Orthorhombic BeMg2ZnSeTe3 from first principles

This crystal was derived from HgZn3SeTe3 (Amm2; itself made from ZnTe by substitution) by replacing 66.7% of the Zn by Mg in an ordered pattern, then replacing Hg by Be.

Method
We optimised the atoms and lattice with plane-wave r2SCAN in our DFT code, keeping the symmetry. For comparison we relaxed it with the hybrid HSE06 (our DFT code) and PBEsol (our DFT code).

Computing times, on virtual CPUs of a shared AMD EPYC server
Method | k-points | One run
r2SCAN (our DFT code) | 8×5×5 | 1.8 min on 1 CPU
PBEsol (our DFT code) | 8×5×5 | 72 s on 1 CPU
LAK (VASP) | 8×5×5 | not given
HSE06 (our DFT code) | 8×5×5 | 75 s on 6 CPUs
One run is the wall time to compute the 8-atom cell from scratch, at fixed geometry with those k-points, plus any analysis of its bands, orbitals and charges, which differs between methods.

Spin-orbit coupling is left out of the properties listed below, though the crystal holds Te.

Structure
data_BeMg2ZnSeTe3
_symmetry_space_group_name_H-M 'Amm2'
_symmetry_Int_Tables_number 38
_cell_length_a 4.233
_cell_length_b 8.524
_cell_length_c 12.333
_cell_angle_alpha 90
_cell_angle_beta 90
_cell_angle_gamma 90
loop_
_atom_site_label
_atom_site_fract_x
_atom_site_fract_y
_atom_site_fract_z
Mg1 0 0.2382 0.4942
Zn1 0.5 0 0.2567
Se1 0 0 0.3672
Te1 0.5 0.261 0.1383
Te2 0 0 0.8605
Be1 0.5 0 0.7507

Stability
At 0 K, r2SCAN finds no imaginary vibration at the zone centre.

Properties
Property | Method and value
Band gap (eV) | r2SCAN gives 1.79, HSE06 gives 2.20, PBEsol gives 1.24
Formation energy (eV/atom) | r2SCAN gives −0.829, HSE06 gives −0.836, PBEsol gives −0.641
Volume per atom (Å³) | r2SCAN gives 27.81, HSE06 gives 27.82, PBEsol gives 27.30
Bulk modulus (GPa) | HSE06 gives 47, PBEsol gives 47
Harmonic-mean electron mass (m_e) | r2SCAN gives 0.194, HSE06 gives 0.189, PBEsol gives 0.159
Harmonic-mean hole mass (m_e) | r2SCAN gives 0.39, HSE06 gives 0.38, PBEsol gives 0.33

In r2SCAN the gap is direct; the valence edge is mainly Te p.